Relaxed structures: Zr3GeO8

In Zr3GeO8, one Ge atom in 4 was replaced by Be or Re. All runs used one cell of 48 atoms, in which the atoms and the lattice relaxed.

Be substituting for Ge in Zr3GeO8 (I-42m), 1 in 4, spin-polarized, relaxed in r2SCAN:
{"group": "C2", "cell": {"a": 10.039, "b": 10.022, "c": 11.452, "beta": 114.41}, "sites": [["Be", "2b", 0, 0.751, 0.5], ["Ge", "2a", 0, 0.0041, 0], ["Ge", "2a", 0, 0.5058, 0], ["Ge", "2b", 0, 0.2459, 0.5], ["O", "4c", 0.0643, 0.3491, 0.4089], ["O", "4c", 0.0643, 0.1138, 0.9128], ["O", "4c", 0.0653, 0.6139, 0.9128], ["O", "4c", 0.0684, 0.8453, 0.4177], ["O", "4c", 0.0729, 0.8545, 0.8377], ["O", "4c", 0.0782, 0.3553, 0.8441], ["O", "4c", 0.0818, 0.0954, 0.3374], ["O", "4c", 0.0835, 0.5845, 0.3317], ["O", "4c", 0.1188, 0.6272, 0.5732], ["O", "4c", 0.1442, 0.1353, 0.5876], ["O", "4c", 0.1481, 0.3989, 0.0916], ["O", "4c", 0.1485, 0.8984, 0.089], ["O", "4c", 0.2226, 0.8927, 0.6561], ["O", "4c", 0.2244, 0.3948, 0.6569], ["O", "4c", 0.2323, 0.6569, 0.1609], ["O", "4c", 0.2337, 0.1586, 0.1659], ["Zr", "4c", 0.1132, 0.2601, 0.2446], ["Zr", "4c", 0.1204, 0.7546, 0.2532], ["Zr", "4c", 0.1238, 0.5093, 0.7448], ["Zr", "4c", 0.1242, 0.0088, 0.7468], ["Zr", "4c", 0.2474, 0.756, 0.9987], ["Zr", "4c", 0.2492, 0.9928, 0.4987]]}

Be substituting for Ge in Zr3GeO8 (I-42m), 1 in 4, spin-polarized, relaxed in PBEsol (doubtful):
{"group": "C2", "cell": {"a": 10.006, "b": 9.989, "c": 11.388, "beta": 114.48}, "sites": [["Be", "2b", 0, 0.7527, 0.5], ["Ge", "2a", 0, 0.0037, 0], ["Ge", "2a", 0, 0.5057, 0], ["Ge", "2b", 0, 0.2462, 0.5], ["O", "4c", 0.064, 0.3499, 0.4073], ["O", "4c", 0.0645, 0.1147, 0.9119], ["O", "4c", 0.0648, 0.6148, 0.9112], ["O", "4c", 0.0674, 0.8465, 0.4155], ["O", "4c", 0.0728, 0.8553, 0.8399], ["O", "4c", 0.078, 0.3565, 0.8457], ["O", "4c", 0.0822, 0.0957, 0.3377], ["O", "4c", 0.0841, 0.5844, 0.3329], ["O", "4c", 0.1188, 0.6271, 0.5736], ["O", "4c", 0.145, 0.1341, 0.5883], ["O", "4c", 0.15, 0.3985, 0.0929], ["O", "4c", 0.1503, 0.8979, 0.0912], ["O", "4c", 0.2223, 0.3933, 0.6557], ["O", "4c", 0.2223, 0.8919, 0.6556], ["O", "4c", 0.2318, 0.6564, 0.1606], ["O", "4c", 0.2335, 0.1584, 0.1656], ["Zr", "4c", 0.1131, 0.2604, 0.2444], ["Zr", "4c", 0.12, 0.7547, 0.2533], ["Zr", "4c", 0.1237, 0.5091, 0.7446], ["Zr", "4c", 0.1238, 0.008, 0.7465], ["Zr", "4c", 0.2475, 0.7558, 0.9989], ["Zr", "4c", 0.2483, 0.992, 0.498]]}

Be substituting for Ge in Zr3GeO8 (I-42m), 1 in 4, spin-polarized, relaxed in r2SCAN+D3(BJ):
{"group": "C2", "cell": {"a": 10.012, "b": 10.002, "c": 11.421, "beta": 114.44}, "sites": [["Be", "2b", 0, 0.7506, 0.5], ["Ge", "2a", 0, 0.0046, 0], ["Ge", "2a", 0, 0.5063, 0], ["Ge", "2b", 0, 0.2457, 0.5], ["O", "4c", 0.064, 0.3487, 0.4085], ["O", "4c", 0.0643, 0.1144, 0.9126], ["O", "4c", 0.065, 0.6145, 0.9125], ["O", "4c", 0.0684, 0.8442, 0.4172], ["O", "4c", 0.073, 0.8552, 0.8385], ["O", "4c", 0.0782, 0.356, 0.8448], ["O", "4c", 0.0821, 0.0949, 0.3374], ["O", "4c", 0.0833, 0.5838, 0.3318], ["O", "4c", 0.1188, 0.6268, 0.5729], ["O", "4c", 0.1443, 0.1349, 0.5877], ["O", "4c", 0.1485, 0.3997, 0.092], ["O", "4c", 0.149, 0.8993, 0.0897], ["O", "4c", 0.2221, 0.8923, 0.656], ["O", "4c", 0.2236, 0.3939, 0.6562], ["O", "4c", 0.2318, 0.6574, 0.1607], ["O", "4c", 0.2336, 0.159, 0.1658], ["Zr", "4c", 0.113, 0.2602, 0.2446], ["Zr", "4c", 0.1197, 0.7544, 0.2534], ["Zr", "4c", 0.1247, 0.509, 0.7451], ["Zr", "4c", 0.125, 0.009, 0.7471], ["Zr", "4c", 0.2474, 0.7564, 0.9987], ["Zr", "4c", 0.249, 0.9922, 0.4988]]}

Re substituting for Ge in Zr3GeO8 (I-42m), 1 in 4, spin-polarized, relaxed in r2SCAN:
{"group": "I-4m2", "cell": {"a": 7.118, "c": 20.949}, "sites": [["Ge", "2a", 0, 0, 0], ["Ge", "2c", 0, 0.5, 0.25], ["Ge", "2d", 0, 0.5, 0.75], ["O", "8i", 0, 0.1952, 0.6711], ["O", "8i", 0, 0.1968, 0.1702], ["O", "8i", 0, 0.2151, 0.0439], ["O", "8i", 0, 0.2305, 0.5476], ["O", "8i", 0, 0.2874, 0.7944], ["O", "8i", 0, 0.2885, 0.2952], ["O", "8i", 0, 0.2889, 0.4235], ["O", "8i", 0, 0.2974, 0.9189], ["Re", "2b", 0, 0, 0.5], ["Zr", "4e", 0, 0, 0.2495], ["Zr", "4f", 0, 0.5, 0.5019], ["Zr", "16j", 0.2487, 0.25, 0.6254]]}

Re substituting for Ge in Zr3GeO8 (I-42m), 1 in 4, spin-polarized, relaxed in PBEsol:
{"group": "I-4m2", "cell": {"a": 7.093, "c": 20.802}, "sites": [["Ge", "2a", 0, 0, 0], ["Ge", "2c", 0, 0.5, 0.25], ["Ge", "2d", 0, 0.5, 0.75], ["O", "8i", 0, 0.1963, 0.6717], ["O", "8i", 0, 0.1981, 0.1707], ["O", "8i", 0, 0.2167, 0.0448], ["O", "8i", 0, 0.2303, 0.5484], ["O", "8i", 0, 0.2858, 0.4246], ["O", "8i", 0, 0.286, 0.7952], ["O", "8i", 0, 0.2873, 0.2961], ["O", "8i", 0, 0.2961, 0.9195], ["Re", "2b", 0, 0, 0.5], ["Zr", "4e", 0, 0, 0.2494], ["Zr", "4f", 0, 0.5, 0.5022], ["Zr", "16j", 0.2486, 0.2498, 0.6253]]}

Re substituting for Ge in Zr3GeO8 (I-42m), 1 in 4, spin-polarized, relaxed in r2SCAN+D3(BJ):
{"group": "I-4m2", "cell": {"a": 7.102, "c": 20.871}, "sites": [["Ge", "2a", 0, 0, 0], ["Ge", "2c", 0, 0.5, 0.25], ["Ge", "2d", 0, 0.5, 0.75], ["O", "8i", 0, 0.1955, 0.6714], ["O", "8i", 0, 0.1972, 0.1704], ["O", "8i", 0, 0.2152, 0.0441], ["O", "8i", 0, 0.2307, 0.5479], ["O", "8i", 0, 0.2875, 0.7946], ["O", "8i", 0, 0.2879, 0.4238], ["O", "8i", 0, 0.2886, 0.2954], ["O", "8i", 0, 0.2967, 0.9192], ["Re", "2b", 0, 0, 0.5], ["Zr", "4e", 0, 0, 0.2495], ["Zr", "4f", 0, 0.5, 0.502], ["Zr", "16j", 0.2487, 0.25, 0.6254]]}

Re substituting for Ge in Zr3GeO8 (I-42m), 1 in 4, spin-polarized, relaxed in HSE06:
{"group": "I-4m2", "cell": {"a": 7.095, "c": 20.858}, "sites": [["Ge", "2a", 0, 0, 0], ["Ge", "2c", 0, 0.5, 0.25], ["Ge", "2d", 0, 0.5, 0.75], ["O", "8i", 0, 0.1955, 0.6714], ["O", "8i", 0, 0.1972, 0.1702], ["O", "8i", 0, 0.2156, 0.044], ["O", "8i", 0, 0.2308, 0.5481], ["O", "8i", 0, 0.2872, 0.7946], ["O", "8i", 0, 0.2877, 0.4239], ["O", "8i", 0, 0.2884, 0.2954], ["O", "8i", 0, 0.2968, 0.919], ["Re", "2b", 0, 0, 0.5], ["Zr", "4e", 0, 0, 0.2494], ["Zr", "4f", 0, 0.5, 0.5022], ["Zr", "16j", 0.2484, 0.25, 0.6253]]}
